Trigonal KLi6PO6 from first principles

This crystal was built from KLi6BiO6 (R-3m) by replacing Bi by P.

Method
Structure relaxed by r2SCAN in the program VASP. Also run on that structure: the hybrid HSE06 (VASP).

Computing times, on virtual CPUs of a shared Intel Xeon server
Method | k-points | One run
r2SCAN (VASP) | 5×5×5 | 2 min on 1 CPU
HSE06 (VASP) | 3×3×3 | 96 s on 6 CPUs
HSE03 (VASP) | 3×3×3 | 1.7 min on 6 CPUs
HSE06+BSE (VASP) | 5×5×5 | 12 min on 16 CPUs
One run is the wall time to compute the 14-atom cell from scratch, at fixed geometry with those k-points, plus any analysis of its bands, orbitals and charges, which differs between methods. The time of a method with +BSE in its name includes its semilocal bands and screening, but not the run whose gap it borrows.

The formation energy's elemental references include orthorhombic P. For the thermal conductivity, force constants were fitted to randomly displaced supercells, with k-meshes of their own, for the phonons' Boltzmann equation with three-phonon, four-phonon and isotope scattering. The crystal is perfect, ordered and at its 0 K volume, and conduction and scattering by electrons are left out. With r2SCAN or PBEsol, half of about 90 measured crystals came within a fifth and nine in ten within a factor of 2, not counting the softest and most anharmonic, for which no value is given. Heat that tunnels between modes is added, by Wigner's formula. Where no program gave Born charges under r2SCAN, PBEsol's were used, which in eleven tests changed a value by up to 4%. A random alloy can conduct several times less than an ordered one, and tens of times less if its masses differ widely. A learned potential lacks long-range dipole forces, and is typically 10 to 25% from DFT.

Structure
The crystal is trigonal (R-3m). Its primitive cell in POSCAR format:
KLi6PO6
1.0
3.9283 2.268 2.2515
-3.9283 2.268 2.2515
0 -4.536 2.2515
Li O K P
6 6 1 1
Direct
0.8388 0.1612 0.5
0.1612 0.8388 0.5
0.5 0.8388 0.1612
0.5 0.1612 0.8388
0.1612 0.5 0.8388
0.8388 0.5 0.1612
0.7563 0.4371 0.7563
0.2437 0.5629 0.2437
0.7563 0.7563 0.4371
0.2437 0.2437 0.5629
0.4371 0.7563 0.7563
0.5629 0.2437 0.2437
0 0 0
0.5 0.5 0.5

Properties
Property | r2SCAN | HSE06
Band gap (eV) | 4.79 | 5.90
Formation energy (eV/atom) | −2.094 | n/a
Volume per atom (Å³) | 8.60 | n/a
Mean lattice thermal conductivity at 300 K (W/(m K)) | 10.5 | n/a

In r2SCAN the gap is direct; the valence edge is mainly O p. The machine-learned potential PET-OMAD-S disagrees on the mean lattice thermal conductivity at 300 K, giving 7.5 W/(m K). Excitons were added by the Bethe-Salpeter equation (HSE06+BSE, in VASP), on r2SCAN bands moved rigidly to the gap of HSE06. In tests, such excitons' binding energies lay 10 to 90% above those of published calculations. The ions are held still. In a polar crystal their screening weakens the real binding, at times severalfold if it is well under 1 eV. The equation's k-mesh and limited bands can put its refractive index 5% off, or 10% near the absorption edge. HSE06's gap is often 1 to 3 eV too narrow in a wide-gap crystal, and about 1 eV in a thin film, which puts the excitons too low by as much, and an index up to 15% too high. In HSE06+BSE, the lowest direct exciton's binding energy is 0.88 eV and the mean refractive index at 589 nm is 1.77. The binding energy counts from the smallest direct gap, and that exciton is dark or weak.

Stability
At 0 K, PBEsol in the program VASP finds no imaginary vibration at the zone centre.